Relaxed structures: Ir3Rh2

One point defect at a time was put into Ir3Rh2: Rh vacancy; Ir vacancy (next to 4 Ir and 8 Rh); Ir vacancy (next to 8 Ir and 4 Rh). The perfect cell has 25 atoms. Its lattice was held, and the atoms relaxed.

A neutral Rh vacancy in Ir3Rh2 (I4/mmm), 25-atom cell, relaxed in r2SCAN:
{"group": "I4", "cell": {"a": 6.045, "c": 19.163}, "sites": [["Ir", "2a", 0, 0, 0.1977], ["Ir", "2a", 0, 0, 0.4], ["Ir", "2a", 0, 0, 0.6008], ["Ir", "8c", 0.0991, 0.7043, 0.9012], ["Ir", "8c", 0.0996, 0.7015, 0.0999], ["Ir", "8c", 0.1002, 0.7005, 0.6991], ["Rh", "2a", 0, 0, 0.8015], ["Rh", "8c", 0.1004, 0.6954, 0.4993], ["Rh", "8c", 0.1005, 0.701, 0.3006]]}

A neutral Rh vacancy in Ir3Rh2 (I4/mmm), 25-atom cell, relaxed in PBEsol:
{"group": "I4", "cell": {"a": 6.02, "c": 19.076}, "sites": [["Ir", "2a", 0, 0, 0.198], ["Ir", "2a", 0, 0, 0.3999], ["Ir", "2a", 0, 0, 0.6007], ["Ir", "8c", 0.099, 0.704, 0.9012], ["Ir", "8c", 0.0996, 0.7016, 0.0998], ["Ir", "8c", 0.1, 0.7003, 0.6992], ["Rh", "2a", 0, 0, 0.8014], ["Rh", "8c", 0.1002, 0.7008, 0.3006], ["Rh", "8c", 0.1006, 0.6961, 0.4993]]}

A neutral Ir vacancy (next to 4 Ir and 8 Rh) in Ir3Rh2 (I4/mmm), 25-atom cell, relaxed in r2SCAN:
{"group": "I4/m", "cell": {"a": 6.045, "c": 19.163}, "sites": [["Ir", "4e", 0, 0, 0.1993], ["Ir", "8h", 0.0976, 0.6974, 0.5], ["Ir", "16i", 0.1012, 0.7009, 0.2993], ["Rh", "4e", 0, 0, 0.4001], ["Rh", "16i", 0.0995, 0.7025, 0.0982]]}

A neutral Ir vacancy (next to 4 Ir and 8 Rh) in Ir3Rh2 (I4/mmm), 25-atom cell, relaxed in PBEsol:
{"group": "I4/m", "cell": {"a": 6.02, "c": 19.076}, "sites": [["Ir", "4e", 0, 0, 0.1994], ["Ir", "8h", 0.0984, 0.6978, 0.5], ["Ir", "16i", 0.1009, 0.7007, 0.2995], ["Rh", "4e", 0, 0, 0.4001], ["Rh", "16i", 0.0996, 0.7025, 0.0982]]}

A neutral Ir vacancy (next to 8 Ir and 4 Rh) in Ir3Rh2 (I4/mmm), 25-atom cell, relaxed in r2SCAN:
{"group": "I4", "cell": {"a": 6.045, "c": 19.163}, "sites": [["Ir", "2a", 0, 0, 0.3981], ["Ir", "2a", 0, 0, 0.6004], ["Ir", "8c", 0.0983, 0.697, 0.6989], ["Ir", "8c", 0.0987, 0.7062, 0.1024], ["Ir", "8c", 0.1012, 0.7003, 0.8999], ["Rh", "2a", 0, 0, 0.0005], ["Rh", "2a", 0, 0, 0.8011], ["Rh", "8c", 0.0996, 0.7014, 0.2993], ["Rh", "8c", 0.1008, 0.7012, 0.4996]]}

A neutral Ir vacancy (next to 8 Ir and 4 Rh) in Ir3Rh2 (I4/mmm), 25-atom cell, relaxed in PBEsol:
{"group": "I4", "cell": {"a": 6.02, "c": 19.076}, "sites": [["Ir", "2a", 0, 0, 0.3983], ["Ir", "2a", 0, 0, 0.6002], ["Ir", "8c", 0.0986, 0.7055, 0.1022], ["Ir", "8c", 0.0992, 0.6973, 0.6991], ["Ir", "8c", 0.1009, 0.7001, 0.8999], ["Rh", "2a", 0, 0, 0.0004], ["Rh", "2a", 0, 0, 0.801], ["Rh", "8c", 0.0997, 0.7014, 0.2993], ["Rh", "8c", 0.1005, 0.7011, 0.4996]]}
